Relaxed structures: Ru2NiCu5

In Ru2NiCu5, every Ni atom was replaced by Co or Ag. Each began in the structure of Ru2NiCu5, and the atoms and the lattice relaxed within its symmetry.

Ru2NiCu5 (P3m1), relaxed in r2SCAN (VASP):
{"group": "P3m1", "cell": {"a": 2.584, "c": 16.765}, "sites": [["Cu", "1a", 0, 0, 0.4389], ["Cu", "1a", 0, 0, 0.9331], ["Cu", "1c", "2/3", "1/3", 0.0553], ["Cu", "1c", "2/3", "1/3", 0.3161], ["Cu", "1c", "2/3", "1/3", 0.8106], ["Ni", "1a", 0, 0, 0.6902], ["Ru", "1a", 0, 0, 0.1856], ["Ru", "1c", "2/3", "1/3", 0.5702]]}

Ru2NiCu5 (P3m1), relaxed in vdW-DF3-opt2 (Quantum ESPRESSO):
{"group": "P3m1", "cell": {"a": 2.583, "c": 16.759}, "sites": [["Cu", "1a", 0, 0, 0.4389], ["Cu", "1a", 0, 0, 0.9333], ["Cu", "1c", "2/3", "1/3", 0.0557], ["Cu", "1c", "2/3", "1/3", 0.316], ["Cu", "1c", "2/3", "1/3", 0.8106], ["Ni", "1a", 0, 0, 0.6901], ["Ru", "1a", 0, 0, 0.1857], ["Ru", "1c", "2/3", "1/3", 0.5698]]}

Ru2CoCu5 (P3m1), spin-polarized, relaxed in PBEsol (GPAW):
{"group": "P3m1", "cell": {"a": 2.574, "c": 16.696}, "sites": [["Co", "1a", 0, 0, 0.6886], ["Cu", "1a", 0, 0, 0.4393], ["Cu", "1a", 0, 0, 0.9332], ["Cu", "1c", "2/3", "1/3", 0.0559], ["Cu", "1c", "2/3", "1/3", 0.3161], ["Cu", "1c", "2/3", "1/3", 0.8102], ["Ru", "1a", 0, 0, 0.1859], ["Ru", "1c", "2/3", "1/3", 0.5709]]}

Ru2AgCu5 (P3m1), relaxed in PBEsol (GPAW):
{"group": "P3m1", "cell": {"a": 2.619, "c": 17.187}, "sites": [["Ag", "1a", 0, 0, 0.6942], ["Cu", "1a", 0, 0, 0.4284], ["Cu", "1a", 0, 0, 0.943], ["Cu", "1c", "2/3", "1/3", 0.0608], ["Cu", "1c", "2/3", "1/3", 0.31], ["Cu", "1c", "2/3", "1/3", 0.8259], ["Ru", "1a", 0, 0, 0.1854], ["Ru", "1c", "2/3", "1/3", 0.5522]]}

Ru2AgCu5 (P3m1), relaxed in vdW-DF3-opt2 (Quantum ESPRESSO):
{"group": "P3m1", "cell": {"a": 2.632, "c": 17.243}, "sites": [["Ag", "1a", 0, 0, 0.6945], ["Cu", "1a", 0, 0, 0.4278], ["Cu", "1a", 0, 0, 0.9434], ["Cu", "1c", "2/3", "1/3", 0.0608], ["Cu", "1c", "2/3", "1/3", 0.3099], ["Cu", "1c", "2/3", "1/3", 0.8268], ["Ru", "1a", 0, 0, 0.1854], ["Ru", "1c", "2/3", "1/3", 0.5515]]}

Ru2AgCu5 (P3m1), held on the lattice of Ru2NiCu5, relaxed in r2SCAN (VASP):
{"group": "P3m1", "cell": {"a": 2.584, "c": 16.766}, "sites": [["Ag", "1a", 0, 0, 0.696], ["Cu", "1a", 0, 0, 0.4275], ["Cu", "1a", 0, 0, 0.9427], ["Cu", "1c", "2/3", "1/3", 0.0592], ["Cu", "1c", "2/3", "1/3", 0.3105], ["Cu", "1c", "2/3", "1/3", 0.8269], ["Ru", "1a", 0, 0, 0.1849], ["Ru", "1c", "2/3", "1/3", 0.5523]]}

Ru2AgCu5 (P3m1), held on the lattice of Ru2NiCu5, relaxed in PBEsol (GPAW):
{"group": "P3m1", "cell": {"a": 2.573, "c": 16.718}, "sites": [["Ag", "1a", 0, 0, 0.6952], ["Cu", "1a", 0, 0, 0.4283], ["Cu", "1a", 0, 0, 0.9424], ["Cu", "1c", "2/3", "1/3", 0.0596], ["Cu", "1c", "2/3", "1/3", 0.3106], ["Cu", "1c", "2/3", "1/3", 0.8258], ["Ru", "1a", 0, 0, 0.1851], ["Ru", "1c", "2/3", "1/3", 0.5531]]}
